Relaxed structures: GeP

Biaxial strain was applied to a sheet of GeP in its plane. Positive strain is tensile. Only the atoms relaxed in the strained cells.

A sheet of GeP, relaxed in LDA:
12
Lattice="10.6299 0.0002 0 -0.6024 3.5273 0 0 0 17.9432" pbc="T T F"
P 7.954 1.358 6.52
P 4.443 2.574 7.221
P 0.843 0.144 7.272
Ge 6.69 2.957 7.64
Ge 9.821 1.677 7.863
Ge 4.365 0.745 8.669
Ge 2.059 0.352 9.274
Ge 6.631 2.948 10.08
Ge 9.762 1.667 10.303
P 5.581 0.953 10.671
P 1.379 2.051 10.722
P 8.498 3.266 11.423

A sheet of GeP, +0.75% biaxial strain in its plane, relaxed in LDA:
12
Lattice="10.7078 -0.0002 0 -0.6069 3.5539 0 0 0 17.9432" pbc="T T F"
P 8.004 1.367 6.535
P 4.484 2.595 7.236
P 0.834 0.142 7.27
Ge 6.736 2.979 7.647
Ge 9.89 1.689 7.859
Ge 4.399 0.751 8.678
Ge 2.072 0.354 9.265
Ge 6.682 2.97 10.084
Ge 9.836 1.68 10.296
P 5.638 0.963 10.673
P 1.38 2.064 10.707
P 8.568 3.292 11.408

A sheet of GeP, +1.5% biaxial strain in its plane, relaxed in LDA:
12
Lattice="10.7875 -0.0002 0 -0.6114 3.5804 0 0 0 17.9432" pbc="T T F"
P 8.056 1.376 6.55
P 0.823 0.141 7.268
P 4.527 2.615 7.251
Ge 6.784 3.001 7.654
Ge 9.961 1.701 7.855
Ge 4.435 0.757 8.687
Ge 2.085 0.356 9.257
Ge 6.735 2.993 10.088
Ge 9.911 1.693 10.289
P 5.696 0.973 10.675
P 1.381 2.078 10.692
P 8.64 3.318 11.393

A sheet of GeP, +2.25% biaxial strain in its plane, relaxed in LDA:
12
Lattice="10.8672 -0.0002 0 -0.616 3.6068 0 0 0 17.9432" pbc="T T F"
P 8.108 1.385 6.566
P 0.815 0.139 7.266
P 4.569 2.636 7.266
Ge 6.832 3.023 7.662
Ge 10.032 1.713 7.851
Ge 4.471 0.763 8.695
Ge 2.097 0.358 9.249
Ge 6.787 3.015 10.093
Ge 9.987 1.706 10.281
P 5.753 0.983 10.677
P 1.383 2.092 10.677
P 8.711 3.344 11.377
